Au6Ge5 (C2/m)

This crystal was derived from Au6Sn5 (C2/m) by replacing Sn by Ge.

The geometry is from PBEsol (420 eV cutoff) under symmetry constraints. Single-point runs followed with the hybrid HSE06 and the hybrid HSEsol.

Computing times, on virtual CPUs of a shared AMD EPYC server
Method | k-points | One run
PBEsol | 8×7×7 | 2.7 min on 2 CPUs
HSE06 | 8×7×7 | 4.3 min on 16 CPUs
HSEsol | 8×7×7 | 2.6 min on 16 CPUs
One run is the wall time to compute the 11-atom cell from scratch, at fixed geometry with those k-points, plus any analysis of its bands, orbitals and charges, which differs between methods.

An atom moved by 1.1 Å as the cell relaxed, so its bonds may not be those that it was built with. The cell's proportions changed by 29% as it relaxed. A machine-learned potential finds that this structure, once disturbed, distorts and gains at least 8 meV per atom. HSE06 tends to make a metal's bands too wide and its moments too large, so a GGA is often nearer to measurement. HSEsol tends to make a metal's bands too wide and its moments too large, so a GGA is often nearer to measurement. HSEsol is HSE06's screened hybrid on PBEsol in place of PBE. The density of states is a broadened average over interpolated bands, and can be 20% or more from the value at the Fermi level itself.

Monoclinic, C2/m (No. 12), with a = 25.745 Å, b = 4.396 Å, c = 3.734 Å, β = 95.5°
Ge 2a (0, 0, 0), 4i (0.8009, 0, 0.060), 4i (0.3794, 0, 0.616)
Au 4i (0.1024, 0, 0.027), 4i (0.2809, 0, 0.400), 4i (0.4574, 0, 0.248)

Property | Method and value
Formation energy (eV/atom) | PBEsol gives 0.045
Volume per atom (Å³) | PBEsol gives 19.12
Density of states within 0.4 eV of E_F (states/eV per atom) | PBEsol gives 0.35, HSE06 gives 0.29, HSEsol gives 0.29

It has no band gap in PBEsol. It has none in HSE06 or HSEsol either. r2SCAN in a DFT program has no result, as its relaxation didn't settle in 14 steps. The machine-learned potential MACE-MPA-0 has no result, as it relaxes the crystal to another structure.

In PBEsol it is unstable against its elements.